Relaxed structures: WO3

The crystal structure of WO3 at 8 GPa was changed from P4/ncc to P4/nmm, P-421m or P6/mmm. The composition was held, and the atoms and the lattice relaxed at 8 GPa within each structure's symmetry.

WO3 (P4/ncc), at 8 GPa, relaxed in r2SCAN (VASP):
{"group": "P4/ncc", "origin": 2, "cell": {"a": 5.111, "c": 7.742}, "sites": [["O", "4c", 0.25, 0.25, 0.4894], ["O", "8f", 0.0675, 0.5675, 0.25], ["W", "4c", 0.25, 0.25, 0.2166]]}

WO3 (P4/ncc), at 8 GPa, relaxed in PBEsol (Quantum ESPRESSO):
{"group": "P4/ncc", "origin": 2, "cell": {"a": 5.079, "c": 7.701}, "sites": [["O", "4c", 0.25, 0.25, 0.4887], ["O", "8f", 0.0693, 0.5693, 0.25], ["W", "4c", 0.25, 0.25, 0.2164]]}

WO3 (P4/nmm), at 8 GPa, relaxed in r2SCAN (VASP):
{"group": "P4/nmm", "origin": 2, "cell": {"a": 5.278, "c": 3.865}, "sites": [["O", "2c", 0.25, 0.25, 0.5194], ["O", "4d", 0, 0, 0], ["W", "2c", 0.25, 0.25, 0.0643]]}

WO3 (P4/nmm), at 8 GPa, relaxed in PBEsol (Quantum ESPRESSO):
{"group": "P4/nmm", "origin": 2, "cell": {"a": 5.255, "c": 3.846}, "sites": [["O", "2c", 0.25, 0.25, 0.5203], ["O", "4d", 0, 0, 0], ["W", "2c", 0.25, 0.25, 0.0646]]}

WO3 (P-421m), at 8 GPa, relaxed in r2SCAN (VASP):
{"group": "P-42_1m", "cell": {"a": 7.503, "c": 3.828}, "sites": [["O", "4e", 0.2443, 0.7443, 0.5175], ["O", "8f", 0.0073, 0.2506, 0.0037], ["W", "4e", 0.2322, 0.7322, 0.0555]]}

WO3 (P-421m), at 8 GPa, relaxed in PBEsol (Quantum ESPRESSO):
{"group": "P-42_1m", "cell": {"a": 7.47, "c": 3.81}, "sites": [["O", "4e", 0.2439, 0.7439, 0.5183], ["O", "8f", 0.0078, 0.2506, 0.0037], ["W", "4e", 0.2316, 0.7316, 0.0558]]}

WO3 (P6/mmm), at 8 GPa, relaxed in r2SCAN (VASP):
{"group": "P6/mmm", "cell": {"a": 7.299, "c": 3.769}, "sites": [["O", "3g", 0, 0.5, 0.5], ["O", "6l", 0.2118, 0.4235, 0], ["W", "3f", 0, 0.5, 0]]}

WO3 (P6/mmm), at 8 GPa, relaxed in PBEsol (Quantum ESPRESSO):
{"group": "P6/mmm", "cell": {"a": 7.27, "c": 3.754}, "sites": [["O", "3g", 0, 0.5, 0.5], ["O", "6l", 0.2119, 0.4239, 0], ["W", "3f", 0, 0.5, 0]]}
